Monoclinic Ti2MoNiSi4 from first principles

The starting structure is that of TiSi (Pnma), with 1/4 of the Ti replaced by Ni and 1/4 of the Ti replaced by Mo in one ordered arrangement.

How was it computed?
PBEsol: plane-wave DFT (VASP), gave the structure
MACE-MPA-0: machine-learned potential, relaxed for itself

Computing times, on virtual CPUs of a shared server
Method | k-points | One run
PBEsol (VASP) | 8×11×6 | 5.8 min on 1 CPU
MACE-MPA-0 | n/a | under 1 s on 1 CPU
One run is the wall time to compute the 8-atom cell from scratch, at fixed geometry with those k-points, plus any analysis of its bands, orbitals and charges, which differs between methods.

The density of states is a broadened average over interpolated bands, and can be 20% or more from the value at the Fermi level itself. The properties listed below are for a state with no moment on Ni. The k-mesh alone can make changes of about 3% in the density of states, so its trend here is hardly resolved.

Where are the atoms?
The crystal is monoclinic (Pm). Its primitive cell in POSCAR format:
Ti2MoNiSi4
1.0
0 -0.7283 4.7164
3.5512 0 0
0 6.6382 -0.0002
Si Ti Ni Mo
4 2 1 1
Direct
0.7328 0.5 0.5022
0.1285 0 0.4722
0.3537 0 0.983
0.6934 0.5 0.046
0.8506 0 0.808
0.2035 0.5 0.211
0.7097 0 0.2619
0.3278 0.5 0.7156

What is known of its stability?
At 0 K, MACE-MPA-0 finds no imaginary vibration in a supercell of 64 atoms.

What does the calculation predict?
Property | PBEsol | MACE-MPA-0
Formation energy (eV/atom) | −0.548 | −0.483
Volume per atom (Å³) | 13.90 | 14.06
Bulk modulus (GPa) | n/a | 139
Density of states at E_F (states/eV per atom) | 0.39 | n/a

It has no band gap in PBEsol.